Crystal record: As2IrCoO6 (P4mm)

This crystal was derived from Bi2IrFeO6 (P4mm; itself made from Bi2FeCoO6 by substitution) by replacing Fe by Co, then replacing Bi by As.

Method
Structure relaxed by rev-vdW-DF2 in the program VASP. Also run on that structure: r2SCAN (VASP).

Computing times, on virtual CPUs of a shared server
Method | k-points | One run
rev-vdW-DF2 (VASP) | 8×8×4 | 3.2 min on 8 CPUs
r2SCAN (VASP) | 8×8×4 | 13 min on 6 CPUs
One run is the wall time to compute the 10-atom cell from scratch, at fixed geometry with those k-points, plus any analysis of its bands, orbitals and charges, which differs between methods.

A machine-learned potential finds that this structure, once disturbed, distorts and gains at least 302 meV per atom. The density of states is a broadened average over interpolated bands, and can be 20% or more from the value at the Fermi level itself. rev-vdW-DF2 often misses the gap of magnetic compounds like this one. The spins were started parallel, and another order may lie lower.

Structure
data_As2IrCoO6
_symmetry_space_group_name_H-M 'P4mm'
_symmetry_Int_Tables_number 99
_cell_length_a 3.864
_cell_length_b 3.864
_cell_length_c 7.733
_cell_angle_alpha 90
_cell_angle_beta 90
_cell_angle_gamma 90
loop_
_atom_site_label
_atom_site_fract_x
_atom_site_fract_y
_atom_site_fract_z
O1 0.5 0.5 0.0705
O2 0.5 0.5 0.5844
O3 0 0.5 0.3768
O4 0 0.5 0.8473
Co1 0.5 0.5 0.8254
Ir1 0.5 0.5 0.3211
As1 0 0 0.9659
As2 0 0 0.5283

Properties
Formation energy (eV/atom): rev-vdW-DF2 gives −0.629
Spin moment per atom (μB): rev-vdW-DF2 gives 0.18, r2SCAN gives 0.35
Volume per atom (Å³): rev-vdW-DF2 gives 11.55
Density of states at E_F (states/eV per atom): rev-vdW-DF2 gives 0.51, r2SCAN gives 0.27

It has no band gap in rev-vdW-DF2, and the states at the Fermi level are mainly Co d, O p and Ir d.